Relaxed structures: LaZn2Al2

In LaZn2Al2, every La atom was replaced by Ca, Sr or Y. Each began in the structure of LaZn2Al2, and the atoms and the lattice relaxed within its symmetry.

LaZn2Al2 (I4/mmm), relaxed in r2SCAN+rVV10 (VASP):
{"group": "I4/mmm", "cell": {"a": 4.232, "c": 10.923}, "sites": [["Al", "4d", 0, 0.5, 0.25], ["La", "2a", 0, 0, 0], ["Zn", "4e", 0, 0, 0.3869]]}

LaZn2Al2 (I4/mmm), relaxed in WC (SIESTA):
{"group": "I4/mmm", "cell": {"a": 4.203, "c": 10.952}, "sites": [["Al", "4d", 0, 0.5, 0.25], ["La", "2a", 0, 0, 0], ["Zn", "4e", 0, 0, 0.3882]]}

CaZn2Al2 (I4/mmm), relaxed in r2SCAN+rVV10 (VASP):
{"group": "I4/mmm", "cell": {"a": 4.097, "c": 11.226}, "sites": [["Al", "4d", 0, 0.5, 0.25], ["Ca", "2a", 0, 0, 0], ["Zn", "4e", 0, 0, 0.3908]]}

CaZn2Al2 (I4/mmm), relaxed in WC (SIESTA):
{"group": "I4/mmm", "cell": {"a": 4.08, "c": 11.339}, "sites": [["Al", "4d", 0, 0.5, 0.25], ["Ca", "2a", 0, 0, 0], ["Zn", "4e", 0, 0, 0.3924]]}

SrZn2Al2 (I4/mmm), relaxed in r2SCAN+rVV10 (VASP):
{"group": "I4/mmm", "cell": {"a": 4.217, "c": 11.322}, "sites": [["Al", "4d", 0, 0.5, 0.25], ["Sr", "2a", 0, 0, 0], ["Zn", "4e", 0, 0, 0.3873]]}

SrZn2Al2 (I4/mmm), relaxed in WC (SIESTA):
{"group": "I4/mmm", "cell": {"a": 4.207, "c": 11.367}, "sites": [["Al", "4d", 0, 0.5, 0.25], ["Sr", "2a", 0, 0, 0], ["Zn", "4e", 0, 0, 0.3894]]}

YZn2Al2 (I4/mmm), relaxed in r2SCAN+rVV10 (VASP):
{"group": "I4/mmm", "cell": {"a": 4.064, "c": 10.893}, "sites": [["Al", "4d", 0, 0.5, 0.25], ["Y", "2a", 0, 0, 0], ["Zn", "4e", 0, 0, 0.3913]]}

YZn2Al2 (I4/mmm), relaxed in WC (SIESTA):
{"group": "I4/mmm", "cell": {"a": 4.034, "c": 11.005}, "sites": [["Al", "4d", 0, 0.5, 0.25], ["Y", "2a", 0, 0, 0], ["Zn", "4e", 0, 0, 0.3927]]}

SrZn2Al2 (I4/mmm), held on the lattice of LaZn2Al2, relaxed in r2SCAN (our DFT code):
{"group": "I4/mmm", "cell": {"a": 4.249, "c": 10.943}, "sites": [["Al", "4d", 0, 0.5, 0.25], ["Sr", "2a", 0, 0, 0], ["Zn", "4e", 0, 0, 0.386]]}

SrZn2Al2 (I4/mmm), held on the lattice of LaZn2Al2, relaxed in PBEsol (our DFT code):
{"group": "I4/mmm", "cell": {"a": 4.214, "c": 10.861}, "sites": [["Al", "4d", 0, 0.5, 0.25], ["Sr", "2a", 0, 0, 0], ["Zn", "4e", 0, 0, 0.387]]}

SrZn2Al2 (I4/mmm), held on the lattice of LaZn2Al2, relaxed in r2SCAN+rVV10 (VASP):
{"group": "I4/mmm", "cell": {"a": 4.232, "c": 10.923}, "sites": [["Al", "4d", 0, 0.5, 0.25], ["Sr", "2a", 0, 0, 0], ["Zn", "4e", 0, 0, 0.3864]]}

SrZn2Al2 (I4/mmm), held on the lattice of LaZn2Al2, relaxed in WC (SIESTA):
{"group": "I4/mmm", "cell": {"a": 4.203, "c": 10.949}, "sites": [["Al", "4d", 0, 0.5, 0.25], ["Sr", "2a", 0, 0, 0], ["Zn", "4e", 0, 0, 0.3879]]}
